Relaxed structures: AlCu

In AlCu, a fraction x of the Cu atoms was replaced by Ni. Every composition used one cell of 12 atoms with 6 of these sites, and the atoms and the lattice relaxed.

AlCu (Cmmm), relaxed in PBEsol (our DFT code):
{"group": "Cmmm", "cell": {"a": 4.968, "b": 8.627, "c": 4.142}, "sites": [["Al", "2a", 0, 0, 0], ["Al", "4j", 0, 0.3337, 0.5], ["Cu", "2b", 0, 0.5, 0], ["Cu", "4e", 0.25, 0.25, 0]]}

AlCu (Cmmm), relaxed in BEEF-vdW (VASP):
{"group": "Cmmm", "cell": {"a": 5.056, "b": 8.776, "c": 4.205}, "sites": [["Al", "2a", 0, 0, 0], ["Al", "4j", 0, 0.3337, 0.5], ["Cu", "2b", 0, 0.5, 0], ["Cu", "4e", 0.25, 0.25, 0]]}

AlCu (Cmmm), relaxed in HSE06 (our DFT code):
{"group": "Cmmm", "cell": {"a": 5.013, "b": 8.709, "c": 4.175}, "sites": [["Al", "2a", 0, 0, 0], ["Al", "4j", 0, 0.3338, 0.5], ["Cu", "2b", 0, 0.5, 0], ["Cu", "4e", 0.25, 0.25, 0]]}

Al3Cu2Ni (Imma), relaxed in BEEF-vdW (VASP):
{"group": "Imma", "cell": {"a": 8.285, "b": 8.606, "c": 5.074}, "sites": [["Al", "4e", 0, 0.25, 0.7316], ["Al", "8g", 0.25, 0.0758, 0.25], ["Cu", "4a", 0, 0, 0], ["Cu", "4e", 0, 0.25, 0.2381], ["Ni", "4b", 0, 0, 0.5]]}

Al3Cu2Ni (Imma), relaxed in r2SCAN (our DFT code):
{"group": "Imma", "cell": {"a": 8.189, "b": 8.482, "c": 4.997}, "sites": [["Al", "4e", 0, 0.25, 0.7325], ["Al", "8g", 0.25, 0.0763, 0.25], ["Cu", "4a", 0, 0, 0], ["Cu", "4e", 0, 0.25, 0.2388], ["Ni", "4b", 0, 0, 0.5]]}

Al3CuNi2 (Imma), relaxed in BEEF-vdW (VASP):
{"group": "Imma", "cell": {"a": 8.156, "b": 8.74, "c": 4.937}, "sites": [["Al", "4e", 0, 0.25, 0.7679], ["Al", "8g", 0.25, 0.0898, 0.25], ["Cu", "4b", 0, 0, 0.5], ["Ni", "4a", 0, 0, 0], ["Ni", "4e", 0, 0.25, 0.2637]]}

Al3CuNi2 (Imma), relaxed in r2SCAN (our DFT code):
{"group": "Imma", "cell": {"a": 8.077, "b": 8.592, "c": 4.872}, "sites": [["Al", "4e", 0, 0.25, 0.7665], ["Al", "8g", 0.25, 0.0891, 0.25], ["Cu", "4b", 0, 0, 0.5], ["Ni", "4a", 0, 0, 0], ["Ni", "4e", 0, 0.25, 0.2623]]}

Al3CuNi2 (Imma), relaxed in HSE06 (our DFT code):
{"group": "Imma", "cell": {"a": 8.043, "b": 8.659, "c": 4.879}, "sites": [["Al", "4e", 0, 0.25, 0.7708], ["Al", "8g", 0.25, 0.0907, 0.25], ["Cu", "4b", 0, 0, 0.5], ["Ni", "4a", 0, 0, 0], ["Ni", "4e", 0, 0.25, 0.2653]]}

Al3CuNi2 (Imma), relaxed in HISS (our DFT code):
{"group": "Imma", "cell": {"a": 7.986, "b": 8.659, "c": 4.862}, "sites": [["Al", "4e", 0, 0.25, 0.7723], ["Al", "8g", 0.25, 0.0912, 0.25], ["Cu", "4b", 0, 0, 0.5], ["Ni", "4a", 0, 0, 0], ["Ni", "4e", 0, 0.25, 0.2661]]}

Al6CuNi5 (Immm), relaxed in BEEF-vdW (VASP):
{"group": "Immm", "cell": {"a": 5.022, "b": 8.1, "c": 8.541}, "sites": [["Al", "2a", 0, 0, 0], ["Al", "2d", 0, 0.5, 0], ["Al", "8l", 0, 0.2538, 0.3266], ["Cu", "2c", 0, 0, 0.5], ["Ni", "2b", 0, 0.5, 0.5], ["Ni", "8m", 0.2486, 0, 0.2511]]}

Al6CuNi5 (Immm), relaxed in r2SCAN (our DFT code):
{"group": "Immm", "cell": {"a": 4.945, "b": 8.029, "c": 8.415}, "sites": [["Al", "2a", 0, 0, 0], ["Al", "2d", 0, 0.5, 0], ["Al", "8l", 0, 0.2537, 0.3271], ["Cu", "2c", 0, 0, 0.5], ["Ni", "2b", 0, 0.5, 0.5], ["Ni", "8m", 0.2486, 0, 0.2511]]}

AlNi (Cmmm), relaxed in PBEsol (our DFT code):
{"group": "Cmmm", "cell": {"a": 4.89, "b": 8.465, "c": 3.97}, "sites": [["Al", "2a", 0, 0, 0], ["Al", "4j", 0, 0.3333, 0.5], ["Ni", "2b", 0, 0.5, 0], ["Ni", "4e", 0.25, 0.25, 0]]}

AlNi (Cmmm), relaxed in BEEF-vdW (VASP):
{"group": "Cmmm", "cell": {"a": 4.968, "b": 8.598, "c": 4.014}, "sites": [["Al", "2a", 0, 0, 0], ["Al", "4j", 0, 0.3333, 0.5], ["Ni", "2b", 0, 0.5, 0], ["Ni", "4e", 0.25, 0.25, 0]]}

AlNi (Cmmm), relaxed in r2SCAN (our DFT code):
{"group": "Cmmm", "cell": {"a": 4.894, "b": 8.472, "c": 3.979}, "sites": [["Al", "2a", 0, 0, 0], ["Al", "4j", 0, 0.3333, 0.5], ["Ni", "2b", 0, 0.5, 0], ["Ni", "4e", 0.25, 0.25, 0]]}

AlNi (Cmmm), relaxed in HSE06 (our DFT code):
{"group": "Cmmm", "cell": {"a": 4.904, "b": 8.487, "c": 3.955}, "sites": [["Al", "2a", 0, 0, 0], ["Al", "4j", 0, 0.3333, 0.5], ["Ni", "2b", 0, 0.5, 0], ["Ni", "4e", 0.25, 0.25, 0]]}

AlNi (Cmmm), relaxed in HISS (our DFT code):
{"group": "Cmmm", "cell": {"a": 4.892, "b": 8.466, "c": 3.925}, "sites": [["Al", "2a", 0, 0, 0], ["Al", "4j", 0, 0.3333, 0.5], ["Ni", "2b", 0, 0.5, 0], ["Ni", "4e", 0.25, 0.25, 0]]}
